Computed properties of BeHg3STe3 (Amm2)

BeHg3STe3 was derived from MgZn3STe3 (Amm2; itself made from ZnTe by substitution) by replacing Zn by Hg, then replacing Mg by Be.

r2SCAN: meta-GGA DFT (VASP), gave the structure
HSE06: hybrid DFT (VASP), relaxed for itself
PBEsol: plane-wave DFT (VASP), relaxed for itself
PET-OMat-S: machine-learned potential, relaxed for itself

Computing times, on virtual CPUs of a shared Intel Xeon server
Method | k-points | One run
r2SCAN (VASP) | 5×3×3 | 2.2 min on 1 CPU
PBEsol (VASP) | 5×3×3 | 56 s on 1 CPU
SCAN (VASP) | 5×3×3 | 2.4 min on 1 CPU
HSEsol (VASP) | 3×2×2 | 2 min on 2 CPUs
HSE06 (VASP) | 4×2×2 | 2.9 min on 8 CPUs
PET-OMat-S | n/a | under 1 s on 1 CPU
One run is the wall time to compute the 8-atom cell from scratch, at fixed geometry with those k-points, plus any analysis of its bands, orbitals and charges, which differs between methods. Semilocal runs correct the energies, forces and stresses of HSE06 (VASP) for a coarse k-mesh, and a single run's time leaves them out.

Spin-orbit coupling is left out of the properties listed below, though the crystal holds Hg and Te. The formation energy's elemental references include the S8 molecule. The HSE06 k-mesh is coarse, which can put its gap about 0.1 eV off.

Orthorhombic, Amm2 (No. 38), with a = 4.358 Å, b = 8.744 Å, c = 12.425 Å
Be 2a (0, 0, 0.2512)
S 2b (1/2, 0, 0.6252)
Hg 2a (0, 0, 0.7392), 4e (1/2, 0.258, 0.0072)
Te 4d (0, 0.230, 0.3628), 2b (1/2, 0, 0.1446)

Be has 4 Te at 2.44 to 2.55 Å.

At 0 K, PBEsol finds no imaginary vibration at the zone centre.

Property | Method and value
Band gap (eV) | r2SCAN gives 0.02, HSE06 gives 0.50, PBEsol gives 0.00
Formation energy (eV/atom) | r2SCAN gives −0.236, HSE06 gives −0.290, PBEsol gives −0.177, PET-OMat-S gives −0.184
Volume per atom (Å³) | r2SCAN gives 29.59, HSE06 gives 29.37, PBEsol gives 28.84, PET-OMat-S gives 30.42
Bulk modulus (GPa) | r2SCAN gives 48, PBEsol gives 49, PET-OMat-S gives 41
Harmonic-mean electron mass (m_e) | HSE06 gives 0.059
Harmonic-mean hole mass (m_e) | HSE06 gives 0.13
Shear modulus (GPa) | r2SCAN gives 18, PBEsol gives 18, PET-OMat-S gives 17

The r2SCAN gap is so narrow that the bands may be crossed or inverted.